Relaxed structures: ZrGeSi4N8

Biaxial strain was applied to ZrGeSi4N8 in the (11-20) plane. Positive strain is tensile. The atoms and the rest of the lattice relaxed, so that the only stress is the imposed one.

ZrGeSi4N8 (R3m), -1% biaxial strain in the (11-20) plane, relaxed in PBE (VASP):
{"group": "Cm", "cell": {"a": 9.835, "b": 5.766, "c": 5.754, "beta": 124.73}, "sites": [["Ge", "2a", 0.0067, 0, 0.0174], ["N", "2a", 0.3639, 0.5, 0.593], ["N", "2a", 0.3642, 0, 0.5961], ["N", "2a", 0.381, 0.5, 0.1656], ["N", "2a", 0.3838, 0, 0.1518], ["N", "4b", 0.1153, 0.2477, 0.5971], ["N", "4b", 0.1421, 0.2626, 0.1638], ["Si", "2a", 0.1249, 0.5, 0.3693], ["Si", "2a", 0.2431, 0, 0.731], ["Si", "4b", 0.3733, 0.2532, 0.3726], ["Zr", "2a", 0.121, 0.5, 0.8589]]}

ZrGeSi4N8 (R3m), +1% biaxial strain in the (11-20) plane, relaxed in PBE (VASP):
{"group": "Cm", "cell": {"a": 10.034, "b": 5.709, "c": 5.87, "beta": 124.73}, "sites": [["Ge", "2a", 0.0054, 0, 0.0189], ["N", "2a", 0.3631, 0.5, 0.5883], ["N", "2a", 0.3657, 0, 0.5979], ["N", "2a", 0.3789, 0.5, 0.1635], ["N", "2a", 0.3867, 0, 0.16], ["N", "4b", 0.1171, 0.2497, 0.5975], ["N", "4b", 0.1421, 0.2623, 0.1645], ["Si", "2a", 0.1261, 0.5, 0.3729], ["Si", "2a", 0.242, 0, 0.724], ["Si", "4b", 0.3722, 0.2523, 0.3703], ["Zr", "2a", 0.1192, 0.5, 0.8599]]}

ZrGeSi4N8 (R3m), +2% biaxial strain in the (11-20) plane, relaxed in PBE (VASP):
{"group": "Cm", "cell": {"a": 10.133, "b": 5.685, "c": 5.928, "beta": 124.73}, "sites": [["Ge", "2a", 0.0048, 0, 0.0201], ["N", "2a", 0.3623, 0.5, 0.5851], ["N", "2a", 0.3665, 0, 0.5984], ["N", "2a", 0.378, 0.5, 0.1634], ["N", "2a", 0.3888, 0, 0.1666], ["N", "4b", 0.1187, 0.2506, 0.5984], ["N", "4b", 0.1417, 0.2623, 0.1643], ["Si", "2a", 0.1263, 0.5, 0.3741], ["Si", "2a", 0.2411, 0, 0.7184], ["Si", "4b", 0.3712, 0.2517, 0.3692], ["Zr", "2a", 0.1188, 0.5, 0.86]]}

ZrGeSi4N8 (R3m), +2% biaxial strain in the (11-20) plane, other dimensions held, relaxed in PBE (VASP):
{"group": "Cm", "cell": {"a": 10.133, "b": 5.736, "c": 5.928, "beta": 124.73}, "sites": [["Ge", "2a", 0.0057, 0, 0.0209], ["N", "2a", 0.362, 0.5, 0.5848], ["N", "2a", 0.3663, 0, 0.5989], ["N", "2a", 0.3782, 0.5, 0.1634], ["N", "2a", 0.3892, 0, 0.1677], ["N", "4b", 0.1184, 0.2501, 0.599], ["N", "4b", 0.1418, 0.2628, 0.164], ["Si", "2a", 0.1261, 0.5, 0.373], ["Si", "2a", 0.2404, 0, 0.7178], ["Si", "4b", 0.3715, 0.2522, 0.3693], ["Zr", "2a", 0.1187, 0.5, 0.8588]]}
